Relaxed structures: Mg2CdZnO4

Hydrostatic pressure was applied to Mg2CdZnO4. The atoms and the lattice relaxed at each pressure.

Mg2CdZnO4 (P-4m2), relaxed in r2SCAN (VASP):
{"group": "P-4m2", "cell": {"a": 3.308, "c": 9.391}, "sites": [["Cd", "1a", 0, 0, 0], ["Mg", "2f", 0.5, 0.5, 0.2682], ["O", "2g", 0, 0.5, 0.1539], ["O", "2g", 0, 0.5, 0.6176], ["Zn", "1d", 0, 0, 0.5]]}

Mg2CdZnO4 (P-4m2), relaxed in vdW-DF3-opt2 (Quantum ESPRESSO):
{"group": "P-4m2", "cell": {"a": 3.329, "c": 9.4}, "sites": [["Cd", "1a", 0, 0, 0], ["Mg", "2f", 0.5, 0.5, 0.2677], ["O", "2g", 0, 0.5, 0.1533], ["O", "2g", 0, 0.5, 0.6178], ["Zn", "1d", 0, 0, 0.5]]}

Mg2CdZnO4 (P-4m2), at 2 GPa, relaxed in r2SCAN (VASP):
{"group": "P-4m2", "cell": {"a": 3.293, "c": 9.337}, "sites": [["Cd", "1a", 0, 0, 0], ["Mg", "2f", 0.5, 0.5, 0.2683], ["O", "2g", 0, 0.5, 0.1541], ["O", "2g", 0, 0.5, 0.6176], ["Zn", "1d", 0, 0, 0.5]]}

Mg2CdZnO4 (P-4m2), at 2 GPa, relaxed in PBEsol (VASP):
{"group": "P-4m2", "cell": {"a": 3.304, "c": 9.272}, "sites": [["Cd", "1a", 0, 0, 0], ["Mg", "2f", 0.5, 0.5, 0.268], ["O", "2g", 0, 0.5, 0.1532], ["O", "2g", 0, 0.5, 0.6171], ["Zn", "1d", 0, 0, 0.5]]}

Mg2CdZnO4 (P-4m2), at 2 GPa, relaxed in vdW-DF3-opt2 (Quantum ESPRESSO):
{"group": "P-4m2", "cell": {"a": 3.311, "c": 9.345}, "sites": [["Cd", "1a", 0, 0, 0], ["Mg", "2f", 0.5, 0.5, 0.2678], ["O", "2g", 0, 0.5, 0.1536], ["O", "2g", 0, 0.5, 0.6178], ["Zn", "1d", 0, 0, 0.5]]}

Mg2CdZnO4 (P-4m2), at 4 GPa, relaxed in r2SCAN (VASP):
{"group": "P-4m2", "cell": {"a": 3.276, "c": 9.298}, "sites": [["Cd", "1a", 0, 0, 0], ["Mg", "2f", 0.5, 0.5, 0.2683], ["O", "2g", 0, 0.5, 0.1543], ["O", "2g", 0, 0.5, 0.6177], ["Zn", "1d", 0, 0, 0.5]]}

Mg2CdZnO4 (P-4m2), at 4 GPa, relaxed in PBEsol (VASP):
{"group": "P-4m2", "cell": {"a": 3.289, "c": 9.217}, "sites": [["Cd", "1a", 0, 0, 0], ["Mg", "2f", 0.5, 0.5, 0.2681], ["O", "2g", 0, 0.5, 0.1535], ["O", "2g", 0, 0.5, 0.6172], ["Zn", "1d", 0, 0, 0.5]]}

Mg2CdZnO4 (P-4m2), at 4 GPa, relaxed in vdW-DF3-opt2 (Quantum ESPRESSO):
{"group": "P-4m2", "cell": {"a": 3.295, "c": 9.291}, "sites": [["Cd", "1a", 0, 0, 0], ["Mg", "2f", 0.5, 0.5, 0.2679], ["O", "2g", 0, 0.5, 0.1538], ["O", "2g", 0, 0.5, 0.6179], ["Zn", "1d", 0, 0, 0.5]]}

Mg2CdZnO4 (P-4m2), at 6 GPa, relaxed in r2SCAN (VASP):
{"group": "P-4m2", "cell": {"a": 3.261, "c": 9.261}, "sites": [["Cd", "1a", 0, 0, 0], ["Mg", "2f", 0.5, 0.5, 0.2684], ["O", "2g", 0, 0.5, 0.1545], ["O", "2g", 0, 0.5, 0.6178], ["Zn", "1d", 0, 0, 0.5]]}

Mg2CdZnO4 (P-4m2), at 6 GPa, relaxed in PBEsol (VASP):
{"group": "P-4m2", "cell": {"a": 3.276, "c": 9.161}, "sites": [["Cd", "1a", 0, 0, 0], ["Mg", "2f", 0.5, 0.5, 0.2682], ["O", "2g", 0, 0.5, 0.1537], ["O", "2g", 0, 0.5, 0.6172], ["Zn", "1d", 0, 0, 0.5]]}

Mg2CdZnO4 (P-4m2), at 6 GPa, relaxed in vdW-DF3-opt2 (Quantum ESPRESSO):
{"group": "P-4m2", "cell": {"a": 3.281, "c": 9.239}, "sites": [["Cd", "1a", 0, 0, 0], ["Mg", "2f", 0.5, 0.5, 0.268], ["O", "2g", 0, 0.5, 0.1541], ["O", "2g", 0, 0.5, 0.6179], ["Zn", "1d", 0, 0, 0.5]]}

Mg2CdZnO4 (P-4m2), at 8 GPa, relaxed in r2SCAN (VASP):
{"group": "P-4m2", "cell": {"a": 3.248, "c": 9.213}, "sites": [["Cd", "1a", 0, 0, 0], ["Mg", "2f", 0.5, 0.5, 0.2685], ["O", "2g", 0, 0.5, 0.1547], ["O", "2g", 0, 0.5, 0.6178], ["Zn", "1d", 0, 0, 0.5]]}

Mg2CdZnO4 (P-4m2), at 8 GPa, relaxed in PBEsol (VASP):
{"group": "P-4m2", "cell": {"a": 3.265, "c": 9.103}, "sites": [["Cd", "1a", 0, 0, 0], ["Mg", "2f", 0.5, 0.5, 0.2683], ["O", "2g", 0, 0.5, 0.154], ["O", "2g", 0, 0.5, 0.6172], ["Zn", "1d", 0, 0, 0.5]]}

Mg2CdZnO4 (P-4m2), at 8 GPa, relaxed in vdW-DF3-opt2 (Quantum ESPRESSO):
{"group": "P-4m2", "cell": {"a": 3.268, "c": 9.188}, "sites": [["Cd", "1a", 0, 0, 0], ["Mg", "2f", 0.5, 0.5, 0.2681], ["O", "2g", 0, 0.5, 0.1543], ["O", "2g", 0, 0.5, 0.618], ["Zn", "1d", 0, 0, 0.5]]}
